Relaxed structures from a DFT study of S on O's site in LiNbO3 (R3c)

They can include metastable forms and reference structures, such as a clean host or a free molecule. Learned potentials proposed many of the starting structures, and made any amorphous part.

A periodic cell (Li16Nb16O47S, charge +4), relaxed in r2SCAN:
80
Lattice="-5.1376 -8.8986 0 -10.2753 0 0 -5.1376 -2.9662 -9.2559" pbc="T T T"
Nb -15.473 -6.084 -8.646
Nb -17.995 -10.388 -8.512
Nb -12.816 -10.361 -8.511
Nb -10.282 -5.888 -8.537
O -14.524 -4.556 -7.75
O -14.491 -10.565 -7.659
O -14.43 -7.363 -7.701
O -9.25 -7.271 -7.714
O -11.954 -6.143 -7.682
O -6.777 -6.117 -7.654
O -9.585 -4.374 -7.67
O -11.818 -2.832 -7.693
O -9.372 -10.585 -7.557
O -12.123 -8.883 -7.571
O -17.293 -8.841 -7.622
O -6.614 -2.817 -7.609
Li -10.237 -8.848 -7.122
Li -7.709 -4.425 -7.029
Li -15.418 -8.962 -6.913
Li -12.653 -4.481 -6.926
Nb -4.959 -3.369 -6.491
Nb -7.742 -7.526 -6.279
Nb -12.977 -7.383 -6.293
Nb -10.268 -2.938 -6.25
O -6.128 -4.477 -5.477
O -16.085 -10.311 -5.351
O -8.859 -8.783 -5.367
O -11.204 -7.517 -5.362
O -8.478 -5.911 -5.364
O -11.278 -4.29 -5.377
O -13.666 -3.194 -5.413
O -8.565 -3.148 -5.376
O -13.914 -8.727 -5.345
O -16.397 -7.598 -5.3
O -13.533 -5.881 -5.34
Li -10.361 -5.767 -4.691
Li -12.87 -1.501 -4.68
Li -13.261 -10.348 -4.636
Li -15.398 -5.965 -4.551
S -5.668 -2.039 -4.324
Nb -7.779 -4.644 -4.112
Nb -15.493 -8.869 -3.901
Nb -10.43 -8.48 -3.943
Nb -12.821 -4.416 -3.906
O -6.736 -2.723 -3.376
O -4.485 -1.535 -3.376
O -6.93 -9.12 -3.063
O -11.767 -5.788 -3.084
O -9.248 -1.322 -3.065
O -14.785 -7.361 -3.016
O -9.44 -7.259 -2.956
O -6.699 -5.745 -3.043
O -9.308 -4.563 -3.032
O -4.218 -4.635 -3.026
O -12.192 -2.863 -3.014
O -11.953 -8.901 -2.935
Li -10.206 -2.958 -2.432
Li -12.891 -7.265 -2.275
Li -7.638 -7.418 -2.222
Li -5.012 -3.093 -2.043
Nb -10.235 -5.926 -1.573
Nb -5.141 -5.917 -1.596
Nb -7.753 -1.385 -1.558
Nb -2.454 -1.459 -1.535
O -11.019 -4.333 -0.78
O -8.685 -2.854 -0.838
O -3.576 -2.792 -0.77
O -6.053 -1.671 -0.764
O -8.387 -8.839 -0.738
O -6.171 -7.273 -0.734
O -11.263 -7.227 -0.7
O -13.755 -6.14 -0.692
O -5.802 -4.362 -0.739
O -13.576 -8.825 -0.646
O -8.603 -6.062 -0.638
O -11.12 -1.58 -0.634
Li -5.17 -8.793 -0.078
Li -7.657 -4.392 -0.079
Li -2.668 -4.443 -0.062
Li -10.255 -8.874 0.001

A periodic cell (Li16Nb16O47S, charge +6), relaxed in HSE06:
80
Lattice="-5.1376 -8.8986 0 -10.2753 0 0 -5.1376 -2.9662 -9.2559" pbc="T T T"
Li -7.77 -7.43 -9.222
Nb -15.441 -6.108 -8.57
Nb -17.987 -10.344 -8.491
Nb -10.215 -5.934 -8.528
O -9.186 -7.235 -7.66
O -17.323 -8.857 -7.617
O -14.366 -7.28 -7.622
O -11.867 -6.316 -7.612
O -6.71 -6.118 -7.562
O -14.589 -4.508 -7.643
O -9.679 -4.414 -7.612
O -11.723 -2.737 -7.648
O -9.336 -10.594 -7.502
O -14.056 -10.531 -7.355
O -12.149 -9.2 -7.432
O -6.797 -2.643 -7.436
Li -12.602 -4.532 -7.281
Li -10.154 -8.77 -7.009
Li -7.768 -4.53 -6.869
Li -15.429 -8.863 -6.828
S -12.675 -10.436 -6.637
Nb -4.833 -3.278 -6.417
Nb -7.719 -7.422 -6.213
Nb -12.866 -7.313 -6.126
Nb -10.361 -3.033 -6.137
O -16.026 -10.378 -5.301
O -13.88 -8.688 -5.309
O -8.806 -8.714 -5.318
O -11.236 -7.762 -5.287
O -8.274 -5.914 -5.269
O -11.298 -4.373 -5.293
O -6.072 -4.095 -5.337
O -8.675 -3.243 -5.304
O -13.688 -3.149 -5.263
O -16.411 -7.661 -5.242
O -13.521 -5.869 -5.236
Li -7.724 -10.289 -4.666
Li -10.201 -5.921 -4.729
Li -5.223 -5.947 -4.631
Li -7.871 -1.425 -4.272
Nb -15.407 -8.882 -3.873
Nb -12.815 -4.417 -3.899
Nb -7.707 -4.386 -3.868
Nb -10.202 -8.751 -3.774
Li -7.563 -7.347 -3.252
O -4.136 -1.31 -3.081
O -11.864 -9.137 -3.023
O -6.784 -9.131 -2.993
O -14.789 -7.369 -2.986
O -11.841 -5.793 -2.98
O -6.626 -5.689 -3.048
O -9.318 -4.641 -2.978
O -4.159 -4.599 -2.96
O -12.139 -2.95 -2.952
O -7.073 -2.854 -3.012
O -9.522 -7.299 -2.923
O -9.269 -1.266 -2.937
Li -10.162 -2.934 -2.355
Li -5.158 -2.86 -2.371
Li -12.897 -7.502 -2.316
Nb -10.414 -5.889 -1.659
Nb -5.023 -5.801 -1.672
Nb -2.516 -1.593 -1.652
Nb -7.686 -1.493 -1.548
O -6.066 -7.334 -0.765
O -8.495 -8.876 -0.704
O -13.37 -8.822 -0.668
O -13.765 -6.169 -0.661
O -8.601 -5.97 -0.677
O -10.963 -4.376 -0.679
O -8.756 -2.756 -0.687
O -3.591 -2.796 -0.72
O -11.182 -7.193 -0.635
O -5.779 -4.488 -0.64
O -6.085 -1.773 -0.635
O -11.278 -1.646 -0.607
Li -15.282 -8.964 -0.514
Nb -7.711 -7.389 -0.016
Li -7.666 -4.258 -0.04
Li -5.29 -0.101 -0.028

A periodic cell (Li16Nb16O47S, charge +5, net moment 1 μB), relaxed in HSE06:
80
Lattice="-5.1376 -8.8986 0 -10.2753 0 0 -5.1376 -2.9662 -9.2559" pbc="T T T"
Li -7.74 -7.407 -9.216
Nb -17.96 -10.339 -8.499
Nb -15.425 -6.013 -8.527
Nb -10.222 -5.94 -8.525
O -9.21 -7.249 -7.659
O -14.734 -4.391 -7.72
O -11.704 -2.752 -7.658
O -9.277 -10.608 -7.57
O -17.298 -8.842 -7.616
O -14.364 -7.25 -7.621
O -11.886 -6.288 -7.63
O -6.738 -6.124 -7.575
O -9.663 -4.422 -7.617
O -6.831 -2.702 -7.487
O -14.037 -10.514 -7.381
O -12.104 -9.224 -7.436
Li -12.707 -4.498 -7.303
Li -10.122 -8.84 -7
Li -15.391 -8.867 -6.857
Li -7.765 -4.541 -6.863
S -12.627 -10.466 -6.651
Nb -4.9 -3.19 -6.28
Nb -7.704 -7.425 -6.229
Nb -12.863 -7.306 -6.135
Nb -10.352 -3.042 -6.147
O -16.006 -10.375 -5.319
O -13.871 -8.675 -5.314
O -8.792 -8.721 -5.328
O -11.236 -7.729 -5.294
O -8.283 -5.929 -5.267
O -13.519 -5.848 -5.26
O -11.277 -4.371 -5.28
O -6.095 -4.162 -5.283
O -8.668 -3.257 -5.305
O -16.408 -7.654 -5.238
O -13.649 -3.117 -5.227
Li -7.698 -10.277 -4.673
Li -10.199 -5.93 -4.702
Li -5.211 -5.951 -4.61
Li -7.864 -1.465 -4.298
Nb -15.401 -8.89 -3.873
Nb -12.828 -4.408 -3.909
Nb -7.703 -4.407 -3.862
Nb -10.208 -8.769 -3.802
Li -7.59 -7.365 -3.285
O -4.148 -1.317 -3.077
O -11.875 -9.148 -3.042
O -6.791 -9.137 -3.027
O -14.78 -7.373 -2.99
O -11.847 -5.786 -2.978
O -6.646 -5.718 -3.025
O -9.331 -4.65 -2.982
O -4.168 -4.622 -2.963
O -7.074 -2.879 -3
O -9.263 -1.288 -2.964
O -9.549 -7.313 -2.949
O -12.137 -2.953 -2.945
Li -12.882 -7.494 -2.32
Li -10.168 -2.933 -2.319
Li -5.163 -2.879 -2.344
Nb -10.425 -5.85 -1.651
Nb -5.026 -5.828 -1.655
Nb -2.523 -1.596 -1.666
Nb -7.689 -1.478 -1.562
O -8.509 -8.873 -0.737
O -13.366 -8.815 -0.686
O -6.06 -7.347 -0.738
O -11.162 -7.201 -0.65
O -13.75 -6.154 -0.671
O -8.596 -5.969 -0.685
O -10.942 -4.354 -0.676
O -3.594 -2.795 -0.72
O -8.754 -2.74 -0.683
O -5.777 -4.487 -0.649
O -6.089 -1.77 -0.644
O -11.286 -1.635 -0.638
Li -10.121 -0.074 -0.198
Li -7.681 -4.25 -0.057
Nb -7.728 -7.402 -0.018
Li -5.292 -0.106 -0.04

A periodic cell (Li16Nb16O47S, charge +4), relaxed in HSE06:
80
Lattice="-5.1376 -8.8986 0 -10.2753 0 0 -5.1376 -2.9662 -9.2559" pbc="T T T"
Li -7.771 -7.422 -9.232
Li -10.39 -3.058 -9.223
Nb -13.116 -10.391 -8.936
Nb -15.405 -6.058 -8.555
Nb -10.238 -5.941 -8.552
Nb -17.934 -10.366 -8.547
O -14.453 -10.586 -7.662
O -9.33 -10.649 -7.659
O -14.351 -7.287 -7.656
O -9.179 -7.219 -7.686
O -14.618 -4.483 -7.662
O -11.824 -2.801 -7.67
O -17.343 -8.87 -7.623
O -11.873 -6.339 -7.646
O -6.701 -6.136 -7.587
O -9.689 -4.428 -7.645
O -6.83 -2.759 -7.487
O -11.971 -9.243 -7.337
Li -10.01 -8.846 -7.122
Li -12.593 -4.568 -7.08
Li -15.39 -8.916 -6.893
Li -7.785 -4.516 -6.904
S -11.915 -10.508 -6.369
Nb -4.822 -3.205 -6.386
Nb -7.702 -7.414 -6.207
Nb -10.31 -2.947 -6.206
Nb -12.849 -7.359 -6.131
O -8.817 -8.732 -5.368
O -11.311 -4.297 -5.357
O -16.046 -10.335 -5.323
O -13.887 -8.677 -5.312
O -16.378 -7.633 -5.289
O -13.486 -5.859 -5.301
O -8.292 -5.884 -5.332
O -6.062 -4.097 -5.326
O -8.712 -3.248 -5.296
O -11.232 -7.684 -5.241
O -13.678 -3.098 -5.248
Li -10.23 -5.84 -4.75
Li -7.707 -10.277 -4.652
Li -5.158 -5.928 -4.56
Li -8.033 -1.511 -4.402
Nb -15.434 -8.861 -3.888
Nb -12.826 -4.418 -3.893
Nb -7.695 -4.414 -3.899
Nb -10.181 -8.755 -3.79
O -11.859 -9.145 -3.063
O -6.648 -5.714 -3.054
O -4.136 -1.315 -3.083
O -6.804 -9.117 -3.01
O -14.802 -7.361 -2.99
O -11.811 -5.781 -3.007
O -9.319 -4.668 -2.994
O -4.141 -4.66 -3.001
O -7.096 -2.879 -3.04
O -9.292 -1.269 -2.995
O -9.517 -7.327 -2.898
O -12.132 -2.939 -2.95
Li -7.566 -7.368 -2.607
Li -12.892 -7.468 -2.356
Li -10.156 -2.931 -2.37
Li -5.145 -2.938 -2.365
Nb -10.39 -5.862 -1.654
Nb -5.133 -5.919 -1.57
Nb -2.5 -1.581 -1.643
Nb -7.691 -1.463 -1.59
O -13.423 -8.807 -0.752
O -8.445 -8.861 -0.725
O -11.226 -7.207 -0.69
O -6.195 -7.239 -0.695
O -13.793 -6.144 -0.67
O -10.952 -4.368 -0.688
O -5.774 -4.412 -0.714
O -8.755 -2.754 -0.731
O -3.58 -2.782 -0.73
O -6.097 -1.732 -0.666
O -8.639 -5.987 -0.644
O -11.259 -1.63 -0.613
Li -15.342 -8.845 -0.237
Li -7.67 -4.258 -0.11

A periodic cell (Li16Nb16O47S, charge +3, net moment 1 μB), relaxed in HSE06:
80
Lattice="-5.1376 -8.8986 0 -10.2753 0 0 -5.1376 -2.9662 -9.2559" pbc="T T T"
Nb -12.947 -10.633 -8.738
Nb -17.925 -10.365 -8.564
Nb -15.408 -6.074 -8.582
Nb -10.251 -5.927 -8.559
O -6.695 -2.929 -7.774
O -9.31 -10.666 -7.701
O -14.349 -7.297 -7.667
O -9.178 -7.211 -7.712
O -14.596 -4.506 -7.715
O -11.799 -2.798 -7.688
O -14.424 -10.597 -7.618
O -17.349 -8.874 -7.621
O -11.879 -6.326 -7.646
O -6.701 -6.145 -7.607
O -9.685 -4.426 -7.649
O -11.898 -9.246 -7.194
Li -9.936 -8.877 -7.205
Li -12.622 -4.533 -7.072
Li -15.383 -8.918 -6.904
Li -7.74 -4.469 -6.932
Nb -4.904 -3.246 -6.454
Nb -7.717 -7.39 -6.214
Nb -10.323 -2.938 -6.208
Nb -12.871 -7.326 -6.127
S -11.665 -10.264 -5.986
O -8.837 -8.706 -5.399
O -11.333 -4.281 -5.366
O -6.112 -4.168 -5.365
O -16.06 -10.326 -5.321
O -13.913 -8.65 -5.314
O -16.394 -7.617 -5.292
O -8.327 -5.872 -5.339
O -13.528 -5.837 -5.309
O -8.711 -3.228 -5.312
O -13.767 -3.114 -5.307
O -11.266 -7.566 -5.192
Li -7.766 -10.319 -4.702
Li -10.261 -5.826 -4.67
Li -5.176 -5.901 -4.558
Li -8.123 -1.519 -4.409
Nb -15.466 -8.834 -3.88
Nb -12.819 -4.459 -3.881
Nb -7.701 -4.415 -3.913
Nb -10.217 -8.749 -3.815
O -6.666 -5.707 -3.05
O -7.102 -2.859 -3.075
O -4.161 -1.302 -3.111
O -11.866 -9.108 -3.022
O -6.824 -9.074 -2.997
O -14.799 -7.342 -2.998
O -11.811 -5.728 -2.995
O -9.313 -4.671 -2.984
O -4.172 -4.645 -3.007
O -12.16 -2.908 -3.01
O -9.325 -1.256 -2.993
O -9.527 -7.326 -2.922
Li -7.593 -7.347 -2.416
Li -10.202 -2.945 -2.364
Li -5.156 -2.94 -2.384
Li -12.846 -7.41 -2.329
Nb -2.513 -1.587 -1.676
Nb -10.218 -5.912 -1.557
Nb -5.125 -5.902 -1.581
Nb -7.709 -1.462 -1.593
O -8.738 -2.792 -0.757
O -3.594 -2.781 -0.751
O -8.439 -8.891 -0.729
O -13.448 -8.825 -0.748
O -11.245 -7.221 -0.716
O -6.188 -7.204 -0.708
O -13.787 -6.133 -0.676
O -10.933 -4.394 -0.689
O -5.782 -4.399 -0.72
O -11.248 -1.689 -0.685
O -6.105 -1.722 -0.676
O -8.621 -6.091 -0.586
Li -15.374 -8.857 -0.171
Li -7.679 -4.338 -0.113
Li -2.62 -4.452 -0.007
Li -5.241 -0.067 0

A periodic cell (Li16Nb16O47S, charge +2), relaxed in HSE06:
80
Lattice="-5.1376 -8.8986 0 -10.2753 0 0 -5.1376 -2.9662 -9.2559" pbc="T T T"
Nb -12.881 -10.637 -8.668
Nb -17.95 -10.367 -8.562
Nb -15.406 -6.075 -8.608
Nb -10.258 -5.93 -8.57
O -6.684 -2.989 -7.851
O -9.315 -10.662 -7.711
O -14.345 -7.301 -7.694
O -9.192 -7.214 -7.72
O -11.895 -6.316 -7.674
O -6.713 -6.146 -7.65
O -14.636 -4.491 -7.749
O -9.689 -4.428 -7.662
O -11.809 -2.801 -7.7
O -14.42 -10.609 -7.623
O -17.346 -8.872 -7.636
Li -9.949 -8.888 -7.161
O -11.881 -9.276 -7.104
Li -12.678 -4.516 -7.058
Li -15.373 -8.921 -6.933
Li -7.752 -4.482 -6.942
Nb -4.985 -3.255 -6.444
Nb -7.704 -7.383 -6.224
Nb -10.332 -2.94 -6.228
Nb -12.856 -7.335 -6.14
S -11.479 -10.182 -5.766
O -8.782 -8.672 -5.394
O -8.33 -5.864 -5.355
O -11.357 -4.269 -5.38
O -6.128 -4.259 -5.379
O -16.06 -10.324 -5.338
O -13.91 -8.65 -5.32
O -16.37 -7.601 -5.31
O -13.544 -5.839 -5.334
O -8.728 -3.248 -5.328
O -13.818 -3.125 -5.332
O -11.262 -7.445 -5.195
Li -7.789 -10.329 -4.708
Li -5.176 -5.91 -4.574
Li -10.256 -5.807 -4.648
Li -8.153 -1.574 -4.487
Nb -15.463 -8.829 -3.898
Nb -10.281 -8.763 -3.863
Nb -12.84 -4.456 -3.899
Nb -7.71 -4.427 -3.917
O -7.095 -2.855 -3.102
O -4.188 -1.28 -3.127
O -6.821 -9.067 -3.016
O -11.879 -9.048 -2.966
O -14.803 -7.342 -3
O -9.563 -7.296 -2.977
O -11.843 -5.705 -2.996
O -6.692 -5.722 -3.037
O -9.325 -4.649 -3.002
O -4.204 -4.646 -3.024
O -12.206 -2.89 -3.049
O -9.32 -1.261 -3.022
Li -7.64 -7.366 -2.386
Li -10.244 -2.943 -2.369
Li -5.159 -2.93 -2.396
Li -12.851 -7.382 -2.309
Nb -2.54 -1.551 -1.681
Nb -10.198 -5.946 -1.572
Nb -5.132 -5.895 -1.592
Nb -7.715 -1.452 -1.609
O -8.734 -2.791 -0.774
O -3.607 -2.776 -0.768
O -8.408 -8.871 -0.736
O -13.472 -8.832 -0.747
O -11.254 -7.224 -0.722
O -6.178 -7.19 -0.691
O -13.788 -6.126 -0.693
O -10.92 -4.402 -0.715
O -5.793 -4.394 -0.73
O -11.251 -1.714 -0.742
O -6.11 -1.714 -0.694
O -8.62 -6.097 -0.601
Li -15.398 -8.889 -0.155
Li -7.696 -4.335 -0.113
Li -2.602 -4.446 -0.024
Li -5.217 -0.043 -0.021

A periodic cell (Li16Nb16O47S, charge +1, net moment 1 μB), relaxed in HSE06:
80
Lattice="-5.1376 -8.8986 0 -10.2753 0 0 -5.1376 -2.9662 -9.2559" pbc="T T T"
Nb -17.975 -10.377 -8.551
Nb -15.438 -6.064 -8.628
Nb -10.267 -5.922 -8.571
Nb -12.808 -10.426 -8.525
O -14.637 -4.48 -7.782
O -6.669 -2.904 -7.788
O -9.337 -10.63 -7.672
O -14.401 -7.274 -7.693
O -9.233 -7.232 -7.695
O -11.894 -6.216 -7.674
O -6.74 -6.139 -7.665
O -9.665 -4.42 -7.674
O -11.837 -2.806 -7.684
O -14.451 -10.623 -7.648
O -17.354 -8.873 -7.644
O -12.143 -8.936 -7.583
Li -10.16 -8.875 -7.163
Li -12.693 -4.541 -7.015
Li -7.743 -4.453 -6.971
Li -15.394 -8.914 -6.937
Nb -4.98 -3.276 -6.45
Nb -12.832 -7.416 -6.198
Nb -7.735 -7.411 -6.227
Nb -10.318 -2.957 -6.25
S -11.332 -10.356 -5.393
O -13.495 -5.883 -5.374
O -8.336 -5.877 -5.355
O -11.318 -4.285 -5.372
O -6.094 -4.318 -5.406
O -8.7 -3.25 -5.36
O -13.779 -3.171 -5.371
O -16.047 -10.347 -5.342
O -13.91 -8.684 -5.346
O -8.755 -8.689 -5.344
O -16.374 -7.615 -5.333
O -11.233 -7.554 -5.252
Li -7.76 -10.368 -4.652
Li -10.266 -5.858 -4.66
Li -15.4 -5.942 -4.608
Li -8.225 -1.568 -4.555
Nb -15.468 -8.831 -3.911
Nb -12.823 -4.452 -3.907
Nb -7.719 -4.44 -3.922
Nb -10.251 -8.77 -3.801
O -7.089 -2.869 -3.1
O -4.16 -1.279 -3.05
O -6.813 -9.085 -3.036
O -14.792 -7.345 -3.029
O -9.533 -7.247 -2.99
O -11.833 -5.744 -3.017
O -6.703 -5.727 -3.04
O -4.2 -4.66 -3.047
O -9.329 -4.616 -3.017
O -12.223 -2.912 -3.05
O -9.304 -1.253 -3.028
O -11.846 -9.002 -2.902
Li -10.281 -2.918 -2.369
Li -5.138 -2.946 -2.388
Li -12.863 -7.379 -2.303
Li -7.642 -7.385 -2.276
Nb -10.225 -5.938 -1.584
Nb -5.137 -5.901 -1.608
Nb -7.712 -1.469 -1.601
Nb -2.572 -1.472 -1.605
O -8.707 -2.811 -0.774
O -13.483 -8.848 -0.726
O -8.354 -8.847 -0.736
O -11.256 -7.213 -0.704
O -6.156 -7.218 -0.746
O -13.789 -6.138 -0.699
O -8.637 -6.109 -0.654
O -10.939 -4.386 -0.737
O -5.783 -4.398 -0.734
O -3.586 -2.789 -0.742
O -11.219 -1.702 -0.745
O -6.091 -1.704 -0.705
Li -15.424 -8.891 -0.148
Li -10.267 -8.895 -0.008
Li -7.678 -4.412 -0.018
Li -2.614 -4.446 -0.033

A periodic cell (Li16Nb16O47S), relaxed in HSE06:
80
Lattice="-5.1376 -8.8986 0 -10.2753 0 0 -5.1376 -2.9662 -9.2559" pbc="T T T"
Li -12.817 -7.428 -9.242
Nb -17.957 -10.384 -8.551
Nb -15.432 -6.028 -8.594
Nb -12.818 -10.403 -8.533
Nb -10.266 -5.935 -8.546
O -14.702 -4.451 -7.755
O -6.688 -2.879 -7.779
O -9.298 -10.654 -7.709
O -12.221 -8.834 -7.709
O -14.43 -7.258 -7.664
O -9.262 -7.263 -7.671
O -11.899 -6.168 -7.666
O -6.766 -6.146 -7.674
O -9.639 -4.428 -7.662
O -11.811 -2.811 -7.678
O -14.457 -10.613 -7.646
O -17.34 -8.868 -7.647
Li -10.204 -8.925 -7.115
Li -12.749 -4.507 -6.987
Li -7.726 -4.466 -6.968
Li -15.39 -8.908 -6.932
Nb -5.04 -3.224 -6.353
Nb -12.809 -7.422 -6.193
Nb -7.726 -7.422 -6.216
Nb -10.292 -2.963 -6.239
S -11.229 -10.29 -5.455
O -13.493 -5.879 -5.373
O -8.347 -5.893 -5.353
O -6.108 -4.395 -5.394
O -11.296 -4.279 -5.357
O -13.76 -3.189 -5.369
O -8.671 -3.237 -5.352
O -16.038 -10.352 -5.337
O -13.886 -8.69 -5.334
O -8.703 -8.697 -5.308
O -16.357 -7.629 -5.328
O -11.229 -7.492 -5.253
Li -15.392 -5.969 -4.619
Li -10.251 -5.871 -4.634
Li -2.607 -1.49 -4.647
Li -8.093 -1.555 -4.529
Nb -15.443 -8.853 -3.909
Nb -12.828 -4.459 -3.91
Nb -7.702 -4.452 -3.917
Nb -10.26 -8.825 -3.803
O -6.785 -9.091 -3.025
O -14.777 -7.355 -3.029
O -9.563 -7.263 -3.013
O -6.702 -5.751 -3.026
O -11.843 -5.749 -3.016
O -4.204 -4.66 -3.045
O -9.335 -4.631 -3.034
O -12.221 -2.919 -3.048
O -7.099 -2.922 -3.038
O -9.277 -1.279 -3.033
O -4.133 -1.283 -3.006
O -11.858 -9.026 -2.899
Li -5.137 -2.951 -2.374
Li -10.276 -2.942 -2.352
Li -12.853 -7.394 -2.292
Li -7.669 -7.393 -2.292
Nb -10.237 -5.935 -1.6
Nb -5.13 -5.914 -1.602
Nb -7.703 -1.488 -1.584
Nb -2.568 -1.479 -1.59
O -11.204 -1.7 -0.75
O -13.474 -8.862 -0.723
O -8.35 -8.85 -0.73
O -11.251 -7.228 -0.72
O -6.137 -7.229 -0.737
O -13.772 -6.141 -0.711
O -8.635 -6.133 -0.703
O -10.919 -4.387 -0.736
O -5.765 -4.403 -0.726
O -8.696 -2.816 -0.739
O -3.565 -2.797 -0.718
O -6.07 -1.709 -0.698
Li -15.409 -8.905 -0.073
Li -2.588 -4.455 -0.011
Li -5.129 -0.002 -0.001

A periodic cell (Li16Nb16O47S, charge -1, net moment 1 μB), relaxed in HSE06:
80
Lattice="-5.1376 -8.8986 0 -10.2753 0 0 -5.1376 -2.9662 -9.2559" pbc="T T T"
Li -12.816 -7.412 -9.248
Nb -17.942 -10.418 -8.602
Nb -15.398 -6.054 -8.634
Nb -12.822 -10.396 -8.536
Nb -10.267 -5.931 -8.545
O -6.697 -2.867 -7.783
O -9.307 -10.662 -7.686
O -12.203 -8.84 -7.7
O -14.411 -7.281 -7.668
O -9.278 -7.268 -7.672
O -11.902 -6.162 -7.664
O -14.75 -4.487 -7.685
O -9.628 -4.431 -7.66
O -11.815 -2.832 -7.681
O -14.46 -10.605 -7.646
O -17.377 -8.894 -7.61
O -6.771 -6.16 -7.65
Li -10.191 -8.962 -7.106
Li -12.779 -4.521 -6.993
Li -7.687 -4.468 -6.973
Li -15.401 -8.913 -6.946
Nb -5 -3.163 -6.376
Nb -7.695 -7.414 -6.273
Nb -12.811 -7.422 -6.193
Nb -10.304 -2.969 -6.246
S -11.286 -10.291 -5.422
O -13.5 -5.878 -5.373
O -11.294 -4.288 -5.355
O -13.737 -3.173 -5.352
O -8.691 -3.239 -5.355
O -16.04 -10.355 -5.337
O -13.892 -8.687 -5.334
O -8.719 -8.665 -5.279
O -16.352 -7.626 -5.327
O -11.237 -7.476 -5.251
O -8.349 -5.899 -5.341
O -6.128 -4.328 -5.349
Li -7.731 -10.365 -4.652
Li -15.396 -5.937 -4.66
Li -10.235 -5.874 -4.634
Li -8.154 -1.583 -4.546
Nb -7.667 -4.489 -3.978
Nb -15.444 -8.836 -3.91
Nb -12.829 -4.451 -3.908
Nb -10.228 -8.851 -3.849
O -6.788 -9.085 -3.026
O -14.762 -7.352 -3.024
O -9.588 -7.292 -2.981
O -11.856 -5.753 -3.021
O -6.691 -5.77 -3.022
O -9.339 -4.641 -3.021
O -4.203 -4.648 -3.041
O -12.202 -2.921 -3.037
O -7.144 -2.933 -2.996
O -9.29 -1.267 -3.034
O -4.122 -1.303 -3.01
O -11.839 -9.022 -2.868
Li -5.158 -2.957 -2.394
Li -10.248 -2.945 -2.363
Li -12.825 -7.401 -2.299
Li -7.684 -7.4 -2.295
Nb -10.204 -5.905 -1.644
Nb -5.136 -5.914 -1.602
Nb -7.659 -1.485 -1.637
Nb -2.566 -1.484 -1.587
O -13.479 -8.857 -0.707
O -8.356 -8.851 -0.734
O -11.263 -7.186 -0.686
O -6.129 -7.236 -0.733
O -13.783 -6.13 -0.704
O -8.622 -6.128 -0.701
O -10.948 -4.394 -0.73
O -5.773 -4.403 -0.726
O -8.713 -2.765 -0.695
O -3.555 -2.805 -0.71
O -11.21 -1.687 -0.741
O -6.052 -1.715 -0.699
Li -15.393 -8.917 -0.071
Li -10.267 -8.883 -0.045
Li -12.846 -4.461 -0.013

A periodic cell (Li16Nb16O47S, charge +6), relaxed in DD-RSH-CAM:
80
Lattice="-5.1376 -8.8986 0 -10.2753 0 0 -5.1376 -2.9662 -9.2559" pbc="T T T"
Li -7.775 -7.434 -9.223
Nb -15.437 -6.108 -8.569
Nb -17.985 -10.354 -8.49
Nb -10.223 -5.937 -8.53
O -9.183 -7.215 -7.658
O -17.352 -8.865 -7.614
O -14.361 -7.262 -7.626
O -11.86 -6.327 -7.613
O -6.695 -6.14 -7.566
O -14.602 -4.518 -7.629
O -9.706 -4.424 -7.614
O -11.716 -2.725 -7.649
O -9.317 -10.616 -7.497
O -12.156 -9.211 -7.419
O -6.781 -2.626 -7.418
O -14.035 -10.549 -7.348
Li -12.598 -4.54 -7.308
Li -10.138 -8.765 -7.016
Li -7.777 -4.547 -6.868
Li -15.437 -8.851 -6.819
S -12.676 -10.436 -6.642
Nb -4.823 -3.286 -6.412
Nb -7.72 -7.42 -6.216
Nb -12.864 -7.311 -6.122
Nb -10.357 -3.039 -6.137
O -16.004 -10.388 -5.303
O -13.895 -8.665 -5.317
O -8.814 -8.689 -5.314
O -11.251 -7.769 -5.278
O -8.257 -5.919 -5.269
O -11.302 -4.351 -5.279
O -6.07 -4.083 -5.344
O -8.685 -3.276 -5.31
O -16.429 -7.679 -5.24
O -13.495 -5.875 -5.224
O -13.698 -3.168 -5.249
Li -7.73 -10.281 -4.671
Li -10.19 -5.9 -4.733
Li -5.226 -5.961 -4.625
Li -7.873 -1.417 -4.268
Nb -15.414 -8.885 -3.878
Nb -12.815 -4.418 -3.897
Nb -7.704 -4.385 -3.87
Nb -10.202 -8.737 -3.77
Li -7.556 -7.342 -3.248
O -6.621 -5.676 -3.055
O -4.133 -1.282 -3.077
O -11.85 -9.141 -3.013
O -6.772 -9.141 -2.994
O -14.811 -7.376 -2.986
O -11.828 -5.766 -2.969
O -9.296 -4.649 -2.969
O -4.145 -4.623 -2.95
O -7.094 -2.853 -3.013
O -9.537 -7.293 -2.921
O -12.164 -2.95 -2.947
O -9.259 -1.248 -2.943
Li -10.153 -2.929 -2.367
Li -5.159 -2.85 -2.383
Li -12.908 -7.505 -2.318
Nb -10.416 -5.889 -1.662
Nb -5.025 -5.805 -1.672
Nb -2.515 -1.595 -1.652
Nb -7.687 -1.49 -1.548
O -6.079 -7.319 -0.763
O -8.472 -8.874 -0.7
O -13.367 -8.83 -0.67
O -13.783 -6.187 -0.658
O -8.611 -5.99 -0.671
O -10.935 -4.381 -0.674
O -3.599 -2.771 -0.718
O -8.761 -2.738 -0.686
Li -15.285 -8.964 -0.556
O -11.196 -7.174 -0.641
O -5.761 -4.491 -0.645
O -6.102 -1.784 -0.633
O -11.285 -1.655 -0.619
Li -7.662 -4.248 -0.058
Nb -7.707 -7.394 -0.018
Li -5.3 -0.108 -0.041
